Ta3Ru4Al (Cmmm)

The starting structure is that of TaRu (Pm-3m), with 1/4 of the Ta replaced by Al in one ordered arrangement.

The geometry is from r2SCAN (our DFT code, 500 eV cutoff) under symmetry constraints. Single-point runs followed with the hybrid HSE06 (our DFT code). Values from PBEsol (our DFT code) and the machine-learned potential SevenNet-0 follow a separate relaxation.

Computing times, on virtual CPUs of a shared AMD EPYC server
Method | k-points | One run
r2SCAN (our DFT code) | 6×6×11 | 51 s on 1 CPU
r2SCAN (GPAW) | 6×6×11 | not given
PBEsol (our DFT code) | 6×6×11 | 47 s on 1 CPU
LAK (VASP) | 6×6×11 | not given
HSE06 (our DFT code) | 5×5×9 | 78 s on 4 CPUs
HSE12 (our DFT code) | 5×5×9 | 67 s on 4 CPUs
SevenNet-0 | n/a | under 1 s on 1 CPU
One run is the wall time to compute the 8-atom cell from scratch, at fixed geometry with those k-points, plus any analysis of its bands, orbitals and charges, which differs between methods.

HSE06 tends to make a metal's bands too wide and its moments too large, so a GGA is often nearer to measurement. The density of states is a broadened average over interpolated bands, and can be 20% or more from the value at the Fermi level itself. A review of the runs doubts the density of states from HSE06 (our DFT code) and HSE12 (our DFT code), as the k-mesh, or the interpolation on it, may be too coarse.

data_Ta3Ru4Al
_symmetry_space_group_name_H-M 'Cmmm'
_symmetry_Int_Tables_number 65
_cell_length_a 6.121
_cell_length_b 12.674
_cell_length_c 3.108
_cell_angle_alpha 90
_cell_angle_beta 90
_cell_angle_gamma 90
loop_
_atom_site_label
_atom_site_fract_x
_atom_site_fract_y
_atom_site_fract_z
Al1 0 0.5 0.5
Ru1 0.2532 0.1203 0
Ta1 0 0 0.5
Ta2 0 0.2504 0.5

Property | Method and value
Formation energy (eV/atom) | r2SCAN gives −0.553, PBEsol gives −0.475, SevenNet-0 gives −0.541
Volume per atom (Å³) | r2SCAN gives 15.07, PBEsol gives 14.87, SevenNet-0 gives 15.34
Bulk modulus (GPa) | SevenNet-0 gives 238
Density of states at E_F (states/eV per atom) | r2SCAN gives 0.74, HSE06 gives 0.56, PBEsol gives 0.77

It has no band gap in r2SCAN, and the states at the Fermi level are mainly Ru d and Ta d. It has none in HSE06 or HSE12 either.

At 0 K, PBEsol finds an imaginary vibration in a supercell of 128 atoms, which may only come from too few k-points.